Relaxed structures: VNbCSn

In VNbCSn, every V atom was replaced by Hf or W. Each began in the structure of VNbCSn, and the atoms and the lattice relaxed within its symmetry.

VNbCSn (P-6m2), relaxed in rev-vdW-DF2 (VASP):
{"group": "P-6m2", "cell": {"a": 3.17, "c": 13.409}, "sites": [["C", "2i", "2/3", "1/3", 0.2345], ["Nb", "2g", 0, 0, 0.325], ["Sn", "1a", 0, 0, 0], ["Sn", "1d", "1/3", "2/3", 0.5], ["V", "2h", "1/3", "2/3", 0.164]]}

VNbCSn (P-6m2), relaxed in MS-B86bl (VASP):
{"group": "P-6m2", "cell": {"a": 3.167, "c": 13.398}, "sites": [["C", "2i", "2/3", "1/3", 0.2346], ["Nb", "2g", 0, 0, 0.3246], ["Sn", "1a", 0, 0, 0], ["Sn", "1d", "1/3", "2/3", 0.5], ["V", "2h", "1/3", "2/3", 0.1629]]}

VNbCSn (P-6m2), relaxed in r2SCAN+SOC (our DFT code):
{"group": "P-6m2", "cell": {"a": 3.173, "c": 13.422}, "sites": [["C", "2i", "2/3", "1/3", 0.2344], ["Nb", "2g", 0, 0, 0.3249], ["Sn", "1a", 0, 0, 0], ["Sn", "1d", "1/3", "2/3", 0.5], ["V", "2h", "1/3", "2/3", 0.1644]]}

VNbCSn (P-6m2), relaxed in HSE06 (our DFT code):
{"group": "P-6m2", "cell": {"a": 3.165, "c": 13.263}, "sites": [["C", "2i", "2/3", "1/3", 0.2336], ["Nb", "2g", 0, 0, 0.3233], ["Sn", "1a", 0, 0, 0], ["Sn", "1d", "1/3", "2/3", 0.5], ["V", "2h", "1/3", "2/3", 0.1638]]}

HfNbCSn (P-6m2), relaxed in PBEsol (our DFT code):
{"group": "P-6m2", "cell": {"a": 3.232, "c": 14.268}, "sites": [["C", "2i", "2/3", "1/3", 0.255], ["Hf", "2h", "1/3", "2/3", 0.1684], ["Nb", "2g", 0, 0, 0.3386], ["Sn", "1a", 0, 0, 0], ["Sn", "1d", "1/3", "2/3", 0.5]]}

HfNbCSn (P-6m2), relaxed in rev-vdW-DF2 (VASP):
{"group": "P-6m2", "cell": {"a": 3.252, "c": 14.326}, "sites": [["C", "2i", "2/3", "1/3", 0.2547], ["Hf", "2h", "1/3", "2/3", 0.1684], ["Nb", "2g", 0, 0, 0.3385], ["Sn", "1a", 0, 0, 0], ["Sn", "1d", "1/3", "2/3", 0.5]]}

HfNbCSn (P-6m2), relaxed in r2SCAN+SOC (our DFT code):
{"group": "P-6m2", "cell": {"a": 3.259, "c": 14.319}, "sites": [["C", "2i", "2/3", "1/3", 0.2542], ["Hf", "2h", "1/3", "2/3", 0.1682], ["Nb", "2g", 0, 0, 0.3382], ["Sn", "1a", 0, 0, 0], ["Sn", "1d", "1/3", "2/3", 0.5]]}

HfNbCSn (P-6m2), relaxed in HSE06 (our DFT code):
{"group": "P-6m2", "cell": {"a": 3.246, "c": 14.349}, "sites": [["C", "2i", "2/3", "1/3", 0.2553], ["Hf", "2h", "1/3", "2/3", 0.1692], ["Nb", "2g", 0, 0, 0.3381], ["Sn", "1a", 0, 0, 0], ["Sn", "1d", "1/3", "2/3", 0.5]]}

WNbCSn (P-6m2), relaxed in PBEsol (our DFT code):
{"group": "P-6m2", "cell": {"a": 3.202, "c": 13.554}, "sites": [["C", "2i", "2/3", "1/3", 0.2416], ["Nb", "2g", 0, 0, 0.3294], ["Sn", "1a", 0, 0, 0], ["Sn", "1d", "1/3", "2/3", 0.5], ["W", "2h", "1/3", "2/3", 0.1663]]}

WNbCSn (P-6m2), relaxed in rev-vdW-DF2 (VASP):
{"group": "P-6m2", "cell": {"a": 3.227, "c": 13.592}, "sites": [["C", "2i", "2/3", "1/3", 0.2417], ["Nb", "2g", 0, 0, 0.3295], ["Sn", "1a", 0, 0, 0], ["Sn", "1d", "1/3", "2/3", 0.5], ["W", "2h", "1/3", "2/3", 0.1664]]}

WNbCSn (P-6m2), relaxed in MS-B86bl (VASP):
{"group": "P-6m2", "cell": {"a": 3.215, "c": 13.6}, "sites": [["C", "2i", "2/3", "1/3", 0.2414], ["Nb", "2g", 0, 0, 0.3289], ["Sn", "1a", 0, 0, 0], ["Sn", "1d", "1/3", "2/3", 0.5], ["W", "2h", "1/3", "2/3", 0.1662]]}

WNbCSn (P-6m2), relaxed in r2SCAN+SOC (our DFT code):
{"group": "P-6m2", "cell": {"a": 3.231, "c": 13.578}, "sites": [["C", "2i", "2/3", "1/3", 0.2407], ["Nb", "2g", 0, 0, 0.3291], ["Sn", "1a", 0, 0, 0], ["Sn", "1d", "1/3", "2/3", 0.5], ["W", "2h", "1/3", "2/3", 0.1669]]}

WNbCSn (P-6m2), relaxed in HSE06 (our DFT code):
{"group": "P-6m2", "cell": {"a": 3.21, "c": 13.58}, "sites": [["C", "2i", "2/3", "1/3", 0.2415], ["Nb", "2g", 0, 0, 0.3285], ["Sn", "1a", 0, 0, 0], ["Sn", "1d", "1/3", "2/3", 0.5], ["W", "2h", "1/3", "2/3", 0.1673]]}

HfNbCSn (P-6m2), held on the lattice of VNbCSn, relaxed in r2SCAN (our DFT code):
{"group": "P-6m2", "cell": {"a": 3.173, "c": 13.431}, "sites": [["C", "2i", "2/3", "1/3", 0.2544], ["Hf", "2h", "1/3", "2/3", 0.1653], ["Nb", "2g", 0, 0, 0.3413], ["Sn", "1a", 0, 0, 0], ["Sn", "1d", "1/3", "2/3", 0.5]]}

HfNbCSn (P-6m2), held on the lattice of VNbCSn, relaxed in PBEsol (our DFT code):
{"group": "P-6m2", "cell": {"a": 3.146, "c": 13.37}, "sites": [["C", "2i", "2/3", "1/3", 0.2547], ["Hf", "2h", "1/3", "2/3", 0.1652], ["Nb", "2g", 0, 0, 0.3413], ["Sn", "1a", 0, 0, 0], ["Sn", "1d", "1/3", "2/3", 0.5]]}

HfNbCSn (P-6m2), held on the lattice of VNbCSn, relaxed in rev-vdW-DF2 (VASP):
{"group": "P-6m2", "cell": {"a": 3.17, "c": 13.408}, "sites": [["C", "2i", "2/3", "1/3", 0.2548], ["Hf", "2h", "1/3", "2/3", 0.1654], ["Nb", "2g", 0, 0, 0.3414], ["Sn", "1a", 0, 0, 0], ["Sn", "1d", "1/3", "2/3", 0.5]]}

HfNbCSn (P-6m2), held on the lattice of VNbCSn, relaxed in r2SCAN+SOC (our DFT code):
{"group": "P-6m2", "cell": {"a": 3.173, "c": 13.423}, "sites": [["C", "2i", "2/3", "1/3", 0.2542], ["Hf", "2h", "1/3", "2/3", 0.1652], ["Nb", "2g", 0, 0, 0.3412], ["Sn", "1a", 0, 0, 0], ["Sn", "1d", "1/3", "2/3", 0.5]]}

HfNbCSn (P-6m2), held on the lattice of VNbCSn, relaxed in HSE06 (our DFT code):
{"group": "P-6m2", "cell": {"a": 3.165, "c": 13.269}, "sites": [["C", "2i", "2/3", "1/3", 0.2557], ["Hf", "2h", "1/3", "2/3", 0.166], ["Nb", "2g", 0, 0, 0.3419], ["Sn", "1a", 0, 0, 0], ["Sn", "1d", "1/3", "2/3", 0.5]]}
